Computed properties of Mo8Al (C2/m)

This crystal was derived from V8Al (I4/mmm) by replacing V by Mo.

Method
The geometry is from r2SCAN (VASP, 500 eV cutoff) under symmetry constraints. Values from PBEsol (GPAW) and the machine-learned potential SevenNet-0 follow a separate relaxation.

Computing times, on virtual CPUs of a shared Intel Xeon server
Method | k-points | One run
r2SCAN (VASP) | 12×5×5 | not given
PBEsol (GPAW) | 12×5×5 | 3.4 min on 8 CPUs
TM (VASP) | 12×5×5 | not given
SevenNet-0 | n/a | under 1 s on 1 CPU
One run is the wall time to compute the 9-atom cell from scratch, at fixed geometry with those k-points, plus any analysis of its bands, orbitals and charges, which differs between methods.

To within 0.02 Å, the relaxed crystal has the higher symmetry I4/mmm. In a test of crystals so near a higher symmetry, about one in twenty had stopped over 1 meV per atom short of its minimum. The density of states is a broadened average over interpolated bands, and can be 20% or more from the value at the Fermi level itself.

Structure
Monoclinic, C2/m (No. 12), with a = 9.946 Å, b = 9.435 Å, c = 3.148 Å, β = 108.4°
Al 2a (0, 0, 0)
Mo 8j (0.331, 0.331, 0.331), 4g (0, 0.329, 0), 4i (0.329, 0, 0.329)

Properties
Property | r2SCAN | PBEsol | SevenNet-0
Formation energy (eV/atom) | −0.055 | −0.051 | −0.044
Volume per atom (Å³) | 15.57 | 15.22 | 15.92
Density of states at E_F (states/eV per atom) | 0.53 | 0.56 | n/a

It has no band gap in r2SCAN, and the states at the Fermi level are mainly Mo d.

Stability
At 0 K, SevenNet-0 finds almost no stiffness against one strain.